Relaxed structures: Ga2TeSe

One point defect at a time was put into Ga2TeSe: Ga vacancy (site 6 of 6); Se vacancy (site 3 of 3). The perfect cell has 36 atoms. Its lattice was held, and the atoms relaxed.

Ga2TeSe (P3m1), relaxed in r2SCAN+D3(BJ) (VASP):
{"group": "P3m1", "cell": {"a": 3.921, "c": 24.636}, "sites": [["Ga", "1a", 0, 0, 0.0482], ["Ga", "1a", 0, 0, 0.9493], ["Ga", "1b", "1/3", "2/3", 0.6165], ["Ga", "1b", "1/3", "2/3", 0.715], ["Ga", "1c", "2/3", "1/3", 0.2835], ["Ga", "1c", "2/3", "1/3", 0.3817], ["Se", "1b", "1/3", "2/3", 0.092], ["Se", "1b", "1/3", "2/3", 0.9054], ["Se", "1c", "2/3", "1/3", 0.5725], ["Te", "1a", 0, 0, 0.2298], ["Te", "1a", 0, 0, 0.4354], ["Te", "1c", "2/3", "1/3", 0.7687]]}

Ga2TeSe (P3m1), relaxed in rev-vdW-DF2 (VASP):
{"group": "P3m1", "cell": {"a": 3.962, "c": 24.467}, "sites": [["Ga", "1a", 0, 0, 0.0519], ["Ga", "1a", 0, 0, 0.9513], ["Ga", "1b", "1/3", "2/3", 0.2841], ["Ga", "1b", "1/3", "2/3", 0.3843], ["Ga", "1c", "2/3", "1/3", 0.6172], ["Ga", "1c", "2/3", "1/3", 0.717], ["Se", "1b", "1/3", "2/3", 0.097], ["Se", "1b", "1/3", "2/3", 0.9063], ["Se", "1c", "2/3", "1/3", 0.4295], ["Te", "1a", 0, 0, 0.5623], ["Te", "1a", 0, 0, 0.7718], ["Te", "1c", "2/3", "1/3", 0.2293]]}

A neutral Ga vacancy (site 6 of 6) in Ga2TeSe (P3m1), 36-atom cell, relaxed in r2SCAN+D3(BJ) (VASP):
35
Lattice="5.8814 3.3956 0 5.8814 -3.3956 0 0 0 -24.6355" pbc="T T T"
Ga 5.884 3.327 -23.458
Ga 3.922 -0.068 -23.446
Ga 7.844 -0.069 -23.446
Se 1.96 1.063 -22.36
Se 5.884 1.068 -22.362
Se 9.809 1.063 -22.361
Te 1.969 -1.08 -18.797
Te 5.891 -1.08 -18.785
Te 9.811 -1.079 -18.798
Ga 3.925 -2.212 -17.467
Ga 7.857 -2.213 -17.466
Ga 5.889 1.19 -17.468
Ga 3.921 -2.205 -15.033
Ga 7.849 -2.207 -15.033
Ga 5.883 1.194 -15.034
Se 5.886 -1.075 -13.955
Se 1.962 -1.071 -13.937
Se 9.809 -1.07 -13.936
Te 4.042 0.102 -10.469
Te 7.702 0.106 -10.47
Te 5.874 -2.97 -10.232
Ga 1.974 -0.975 -9.308
Ga 9.77 -0.975 -9.317
Ga 5.875 -0.824 -8.578
Ga 7.739 2.146 -6.893
Ga 4.006 2.151 -6.902
Te 4.2 -0.392 -6.197
Te 7.543 -0.395 -6.197
Te 5.87 3.321 -5.564
Se 5.884 1.049 -2.344
Se 1.972 1.064 -2.344
Se 9.796 1.064 -2.342
Ga 3.924 -0.071 -1.253
Ga 7.842 -0.071 -1.253
Ga 5.884 3.323 -1.271

A neutral Ga vacancy (site 6 of 6) in Ga2TeSe (P3m1), 36-atom cell, relaxed in rev-vdW-DF2 (VASP):
35
Lattice="5.9423 3.4308 0 5.9423 -3.4308 0 0 0 -24.4669" pbc="T T T"
Ga 3.962 -0.059 -23.275
Ga 7.923 -0.06 -23.275
Ga 5.943 3.37 -23.287
Se 1.978 1.083 -22.165
Se 5.943 1.089 -22.165
Se 9.909 1.083 -22.166
Te 1.999 -1.107 -18.718
Te 5.961 -1.109 -18.701
Te 9.923 -1.107 -18.719
Ga 3.973 -2.254 -17.365
Ga 7.95 -2.253 -17.365
Ga 5.961 1.186 -17.366
Ga 3.978 -2.248 -14.906
Ga 7.95 -2.247 -14.906
Ga 5.964 1.191 -14.907
Se 1.999 -1.098 -13.785
Se 5.963 -1.103 -13.809
Se 9.928 -1.098 -13.784
Te 4.089 0.094 -10.436
Te 7.757 0.095 -10.437
Te 5.92 -2.995 -10.196
Ga 1.988 -0.99 -9.275
Ga 9.855 -0.991 -9.273
Ga 5.923 -0.837 -8.481
Ga 4.02 2.187 -6.829
Ga 7.817 2.189 -6.83
Te 4.227 -0.369 -6.075
Te 7.608 -0.368 -6.078
Te 5.919 3.409 -5.521
Se 1.99 1.081 -2.388
Se 5.942 1.067 -2.395
Se 9.893 1.081 -2.386
Ga 3.965 -0.065 -1.276
Ga 7.918 -0.066 -1.276
Ga 5.942 3.361 -1.294

A neutral Se vacancy (site 3 of 3) in Ga2TeSe (P3m1), 36-atom cell, relaxed in r2SCAN+D3(BJ) (VASP):
{"group": "P31m", "cell": {"a": 6.791, "c": 24.636}, "sites": [["Ga", "1a", 0, 0, 0.6147], ["Ga", "1a", 0, 0, 0.7128], ["Ga", "2b", "1/3", "2/3", 0.6128], ["Ga", "2b", "1/3", "2/3", 0.7113], ["Ga", "3c", 0, 0.299, 0.39], ["Ga", "3c", 0, 0.3166, 0.2901], ["Ga", "3c", 0, 0.6668, 0.0511], ["Ga", "3c", 0, 0.6668, 0.9519], ["Se", "2b", "1/3", "2/3", 0.4284], ["Se", "3c", 0, 0.3334, 0.9081], ["Se", "3c", 0, 0.3339, 0.0952], ["Te", "1a", 0, 0, 0.2288], ["Te", "2b", "1/3", "2/3", 0.2402], ["Te", "3c", 0, 0.6651, 0.7657], ["Te", "3c", 0, 0.6694, 0.5595]]}

A neutral Se vacancy (site 3 of 3) in Ga2TeSe (P3m1), 36-atom cell, relaxed in rev-vdW-DF2 (VASP):
{"group": "P31m", "cell": {"a": 6.862, "c": 24.467}, "sites": [["Ga", "1a", 0, 0, 0.2851], ["Ga", "1a", 0, 0, 0.3848], ["Ga", "2b", "1/3", "2/3", 0.2863], ["Ga", "2b", "1/3", "2/3", 0.3863], ["Ga", "3c", 0, 0.3329, 0.0484], ["Ga", "3c", 0, 0.333, 0.9476], ["Ga", "3c", 0, 0.6808, 0.7128], ["Ga", "3c", 0, 0.7001, 0.6111], ["Se", "2b", "1/3", "2/3", 0.571], ["Se", "3c", 0, 0.6659, 0.9024], ["Se", "3c", 0, 0.6664, 0.0935], ["Te", "1a", 0, 0, 0.7745], ["Te", "2b", "1/3", "2/3", 0.7645], ["Te", "3c", 0, 0.3312, 0.4408], ["Te", "3c", 0, 0.3346, 0.2309]]}
